Relaxed structures: HfMoO5

In HfMoO5 at 8 GPa, every Mo atom was replaced by Cr or W. Each began in the structure of HfMoO5, and the atoms and the lattice relaxed at 8 GPa within its symmetry.

HfCrO5 (C2), at 8 GPa, relaxed in PBEsol (VASP) (doubtful):
{"group": "C2", "cell": {"a": 12.314, "b": 4.613, "c": 5.395, "beta": 102.83}, "sites": [["Cr", "4c", 0.1299, 0.7551, 0.0138], ["Hf", "4c", 0.1432, 0.2239, 0.5263], ["O", "2a", 0, 0.924, 0], ["O", "2b", 0, 0.0469, 0.5], ["O", "4c", 0.0965, 0.568, 0.7514], ["O", "4c", 0.1073, 0.4923, 0.2178], ["O", "4c", 0.2021, 0.0387, 0.8961], ["O", "4c", 0.209, 0.9365, 0.3392]]}

HfWO5 (C2), at 8 GPa, relaxed in PBEsol (VASP):
{"group": "C2", "cell": {"a": 12.707, "b": 4.772, "c": 5.471, "beta": 105.18}, "sites": [["Hf", "4c", 0.1394, 0.2327, 0.5186], ["O", "2a", 0, 0.9157, 0], ["O", "2b", 0, 0.0695, 0.5], ["O", "4c", 0.1047, 0.5825, 0.7155], ["O", "4c", 0.1056, 0.4505, 0.1941], ["O", "4c", 0.2048, 0.9225, 0.3568], ["O", "4c", 0.2079, 0.0706, 0.8949], ["W", "4c", 0.1376, 0.7486, 0.0188]]}
